Computed properties of GaAl3As2PBi (Cm)

GaAl3As2PBi was derived from GaAl3P3Sb (R3m; itself made from AlP by substitution) by replacing Sb by Bi, then replacing 66.7% of the P by As in an ordered pattern.

How was it computed?
HSE06: hybrid DFT, gave the structure
r2SCAN: meta-GGA DFT, relaxed for itself
PET-OMAD-S: machine-learned potential, relaxed for itself
PBEsol: plane-wave DFT, relaxed for itself

Computing times, on virtual CPUs of a shared Intel Xeon server
Method | k-points | One run
HSE06 | 4×4×4 | 3.5 min on 2 CPUs
PBEsol | 4×4×4 | 83 s on 1 CPU
r2SCAN | 4×4×4 | 2.5 min on 1 CPU
PET-OMAD-S | n/a | under 1 s on 1 CPU
One run is the wall time to compute the 8-atom cell from scratch, at fixed geometry with those k-points, plus any analysis of its bands, orbitals and charges, which differs between methods.

Spin-orbit coupling is left out of the properties listed below, though the crystal holds Bi. The formation energy's elemental references include orthorhombic P.

What does the calculation predict?
Property | HSE06 | r2SCAN | PET-OMAD-S | PBEsol
Band gap (eV) | 0.81 | 0.53 | n/a | 0.14
Formation energy (eV/atom) | −0.399 | −0.394 | −0.243 | −0.246
Volume per atom (Å³) | 24.27 | 24.26 | 24.15 | 24.14
Bulk modulus (GPa) | 68 | 68 | 60 | 65
Harmonic-mean electron mass (m_e) | n/a | 0.161 | n/a | n/a
Harmonic-mean hole mass (m_e) | n/a | 0.19 | n/a | n/a
Shear modulus (GPa) | 41 | 41 | 30 | 35

In HSE06 the gap is direct.

What is known of its stability?
At 0 K, PBEsol finds no imaginary vibration at the zone centre.

Where are the atoms?
The crystal is monoclinic (Cm). Its primitive cell in extended XYZ format, in Å:
8
Lattice="4.0999 2.3664 3.3411 -4.0999 2.3664 3.3411 0 -4.7247 3.3354" pbc="T T T"
Al -1.907 -1.137 8.334
Al 0 2.255 8.27
Al 1.907 -1.137 8.334
As -2.052 -1.175 5.854
As 2.052 -1.175 5.854
P 0 2.363 5.852
Ga 0 0.04 5.112
Bi 0 0.007 2.479